Cubic ZrRhNiIn from first principles

The starting structure is a calculated one from the Open Quantum Materials Database.

We optimised the atoms and lattice with plane-wave r2SCAN in our DFT code, keeping the symmetry. For comparison we relaxed it with the hybrid HSE06 (our DFT code).

Computing times, on virtual CPUs of a shared AMD EPYC server
Method | k-points | One run
r2SCAN (our DFT code) | 11×11×11 | 36 s on 1 CPU
SCAN+rVV10 (VASP) | 11×11×11 | not given
r2SCAN (our DFT code, second run) | 11×11×11 | 19 s on 1 CPU
HSE06 (our DFT code) | 9×9×9 | 44 s on 4 CPUs
HISS (our DFT code) | 9×9×9 | 46 s on 4 CPUs
PBEsol+DMFT (w2dynamics) | 16×16×16 | not given
One run is the wall time to compute the 4-atom cell from scratch, at fixed geometry with those k-points, plus any analysis of its bands, orbitals and charges, which differs between methods. DMFT's k-points and times are for primitive cells, which can have fewer atoms, and one run covers its bands and all the iterations of its loop.

The properties listed below are for a state with no moment on Ni. The plasma energy is the unscreened one, from the bands' slopes on the Fermi surface, which was sampled on a fine grid of its own, and not on the k-mesh. It is not the plasmon's energy, which is shifted by transitions between bands. Among metals that have been measured, Drude fits to optical data mostly come within 10% of such values for simple and noble metals. They are up to about 40% lower for transition metals and their compounds, and lower still for strongly correlated ones. The product ρλ of resistivity and mean free path follows from the Fermi surface alone, which was sampled on a fine grid of its own, and not on the k-mesh. It assumes one mean free path λ for all electrons, and gives neither ρ nor λ by itself. The smaller it is, the less resistivity a thin film's or wire's surfaces add. As a guide to real films it is rough: among metals that have been measured, fits to resistivity against thickness match it for some, and are larger for most, at times tenfold. HSE06 tends to make a metal's bands too wide and its moments too large, so a GGA is often nearer to measurement.

Cubic, F-43m (No. 216), with a = 6.390 Å
Ni 4c (1/4, 1/4, 1/4)
Zr 4a (0, 0, 0)
Rh 4d (1/4, 1/4, 3/4)
In 4b (0, 0, 1/2)

Method | Formation energy (eV/atom) | Volume per atom (Å³) | Drude plasma energy (mean over directions), in eV | Resistivity times mean free path, ρλ (mean over directions), in 10⁻¹⁶ Ω m²
r2SCAN | −0.598 | 16.31 | 4.29 | 11.2
HSE06 | −0.675 | 16.23 | n/a | n/a

It has no band gap in r2SCAN. It has none in HSE06 or HISS either. Dynamical mean-field theory (PBEsol+DMFT in w2dynamics; U = 8.5 eV and J = 0.93 eV on Ni d; U = 4.5 eV and J = 0.67 eV on Rh d) describes the paramagnet at 600 K. Such results depend on U and J. The paramagnet is a Fermi liquid. It has a mass enhancement of 1.2 and no large unscreened d moment.

At 0 K, PBEsol in our DFT code finds an imaginary vibration in a supercell of 256 atoms, which may only come from too few k-points, though PBEsol in the program VASP finds no imaginary vibration at the zone centre.